Relaxed structures: HfZrO4

The outermost plane of O on both faces of a (010) film of HfZrO4 was replaced by S or Se. The film has 24 atoms in its cell. They relaxed, at the in-plane lattice that an earlier step gave it.

A (010) film of HfZrO4, about 10 Å thick (on the ordered crystal's own axes), relaxed in PBEsol (VASP):
24
Lattice="5.2306 -0.0002 0 -0.0168 5.0475 0 0 0 22.3751" pbc="T T F"
O 1.722 0.444 6.558
O 0.822 2.952 6.57
Zr 2.257 3.887 7.538
Hf 0.332 1.362 7.631
O 3.945 0.106 8.381
O 3.922 2.608 8.391
O 1.343 0.013 9.012
O 1.299 2.521 9.018
Hf 2.868 1.32 9.826
Zr 4.98 3.843 9.835
O 4.574 0.699 10.794
O 3.244 3.2 10.774
O 1.958 0.699 11.581
O 0.628 3.2 11.601
Hf 0.253 1.32 12.549
Zr 2.365 3.843 12.54
O 3.958 0.013 13.363
O 3.914 2.52 13.357
O 1.329 0.106 13.994
O 1.307 2.608 13.984
Hf 2.947 1.362 14.744
Zr 4.872 3.887 14.837
O 4.337 0.444 15.817
O 3.438 2.952 15.805

A (010) film of HfZrO4, about 10 Å thick (on the ordered crystal's own axes), with S for the outermost O, relaxed in PBEsol (VASP):
24
Lattice="5.2306 -0.0002 0 -0.0168 5.0475 0 0 0 22.2582" pbc="T T F"
S 2.393 1.222 6.166
S 0.154 3.753 6.195
Zr 2.498 3.69 7.379
Hf 0.145 1.165 7.463
O 4.028 2.4 8.482
O 3.815 4.951 8.473
O 1.355 2.47 8.758
O 1.258 5.017 8.765
Hf 2.777 1.188 9.776
Zr 5.071 3.714 9.786
O 4.504 0.485 10.796
O 3.276 2.995 10.764
O 1.889 0.485 11.462
O 0.661 2.995 11.495
Hf 0.162 1.188 12.482
Zr 2.456 3.715 12.472
O 3.97 2.47 13.5
O 3.873 5.017 13.493
O 1.412 2.4 13.776
O 1.2 4.951 13.785
Hf 2.76 1.164 14.795
Zr 5.113 3.69 14.88
S 5.008 1.222 16.092
S 2.769 3.753 16.064

A (010) film of HfZrO4, about 10 Å thick (on the ordered crystal's own axes), with Se for the outermost O, relaxed in PBEsol (VASP):
24
Lattice="5.2306 -0.0002 0 -0.0168 5.0475 0 0 0 22.2582" pbc="T T F"
Se 2.519 1.196 6.006
Se 0.053 3.722 6.024
Hf 0.092 1.178 7.444
Zr 2.548 3.698 7.368
O 4.034 2.413 8.507
O 3.815 4.963 8.494
O 1.362 2.477 8.72
O 1.245 5.025 8.725
Hf 2.754 1.197 9.774
Zr 5.093 3.73 9.791
O 4.476 0.468 10.82
O 3.281 2.982 10.776
O 1.861 0.468 11.438
O 0.666 2.982 11.482
Hf 0.139 1.197 12.484
Zr 2.478 3.73 12.468
O 3.978 2.477 13.539
O 3.861 5.025 13.534
O 1.418 2.413 13.751
O 1.2 4.963 13.764
Hf 2.707 1.178 14.814
Zr 5.163 3.698 14.89
Se 2.669 3.722 16.234
Se 5.134 1.196 16.252
